Relaxed structures: YCo5

A uniaxial stress strained YCo5 along [0001]. Positive strain is tensile. The atoms and the rest of the lattice relaxed, so that the only stress is the imposed one.

YCo5 (P6/mmm), -0.75% uniaxial strain along [0001], spin-polarized, relaxed in PBEsol (VASP):
{"group": "P6/mmm", "cell": {"a": 4.838, "c": 3.865}, "sites": [["Co", "2c", "1/3", "2/3", 0], ["Co", "3g", 0, 0.5, 0.5], ["Y", "1a", 0, 0, 0]]}

YCo5 (P6/mmm), -1.5% uniaxial strain along [0001], spin-polarized, relaxed in PBEsol (VASP):
{"group": "P6/mmm", "cell": {"a": 4.854, "c": 3.836}, "sites": [["Co", "2c", "1/3", "2/3", 0], ["Co", "3g", 0, 0.5, 0.5], ["Y", "1a", 0, 0, 0]]}

YCo5 (P6/mmm), -2.25% uniaxial strain along [0001], spin-polarized, relaxed in PBEsol (VASP):
{"group": "P6/mmm", "cell": {"a": 4.869, "c": 3.807}, "sites": [["Co", "2c", "1/3", "2/3", 0], ["Co", "3g", 0, 0.5, 0.5], ["Y", "1a", 0, 0, 0]]}

YCo5 (P6/mmm), -2.25% uniaxial strain along [0001], other dimensions held, spin-polarized, relaxed in PBEsol (VASP):
{"group": "P6/mmm", "cell": {"a": 4.827, "c": 3.807}, "sites": [["Co", "2c", "1/3", "2/3", 0], ["Co", "3g", 0, 0.5, 0.5], ["Y", "1a", 0, 0, 0]]}
